Gd2Cu9Al (Cmmm)

The starting structure is that of La2Ni9Al (Cmmm), with La replaced by Gd, and Ni replaced by Cu.

Method
VASP relaxed the atoms and the lattice in PBE+U, with PBE PAW potentials (Al, Cu, Gd), a 520 eV cutoff, Gaussian smearing of 0.1 eV, U = 6 eV on Gd f and 5×3×3 k-points along the computed cell's own vectors. The spins are collinear and spin–orbit coupling is left out, so no moment has an orbital part. An atom's moment is the part within a sphere round it, so the atoms' moments needn't add up to the cell's. In a test, a search of spin orders like the one below ended with antiparallel spins for three in four known antiferromagnets, and with parallel ones for seven in eight ferromagnets.

Computing times, on virtual CPUs of a shared server
Method | k-points | Work | Runs | Total CPU time
PBE+U (VASP) | 5×3×3 | 1 cell of 24 atoms, relaxed | 11 | 25 h
A total includes any relaxation, mostly from another method's geometry, and further runs for band edges, spin states, other properties or references, whose cells and meshes can differ.

The PBE+U formation energy is against the pure elements, each relaxed by the same method, and has no fitted corrections. In a test on known compounds, such values lay typically 0.05 eV per atom from measured enthalpies, and over 0.18 in one case of ten. It doesn't show whether the crystal is stable against other compounds.

Results
Net spin moment of the 24-atom cell: PBE+U gives 0.00 μB
Formation energy: PBE+U gives −0.229 eV/atom
Volume: PBE+U gives 15.60 Å³ per atom

In PBE+U the state given has antiparallel spins that cancel, and no gap or one of under 0.1 eV. Its spins started with sizes of 7 μB on Gd. The cell was doubled to hold this order. The crystal was first relaxed from a start with parallel spins, and two other patterns of signs were then tried at that geometry. The lower lay 2 meV per atom of Gd below the first state, so it was relaxed in its turn and is the one given. The first had parallel spins, with a net moment of 29.37 μB for this cell. So small a difference leaves the true order open. The relaxation kept the symmetry of the atoms and their starting spins. Any distortions of under 0.02 Å were then averaged out.

Structure
The crystal is orthorhombic (Cmmm). Its 24-atom cell in fractional coordinates:
a, b, c = 5.151, 8.277, 8.784 Å; α, β, γ = 90°, 90°, 90°
Al 0.5 0.5 0
Al 0 0.5 0.5
Cu 0.5 0.752 0.1658
Cu 0.5 0.248 0.1658
Cu 0.5 0 0
Cu 0.5 0.752 0.8342
Cu 0.25 0.5 0.25
Cu 0.25 0 0.75
Cu 0.25 0 0.25
Cu 0.5 0.248 0.8342
Cu 0.25 0.5 0.75
Cu 0 0.752 0.6658
Cu 0 0.248 0.6658
Cu 0 0 0.5
Cu 0 0.752 0.3342
Cu 0.75 0.5 0.75
Cu 0.75 0 0.25
Cu 0.75 0 0.75
Cu 0 0.248 0.3342
Cu 0.75 0.5 0.25
Gd 0 0.7519 0
Gd 0 0.2481 0
Gd 0.5 0.7519 0.5
Gd 0.5 0.2481 0.5

Spin moments in μB, in the same order of atoms:
PBE+U: 0.00 0.00 0.00 0.00 0.00 0.00 0.00 0.00 0.00 0.00 0.00 0.00 0.00 0.00 0.00 0.00 0.00 0.00 0.00 0.00 6.93 −6.93 −6.93 6.93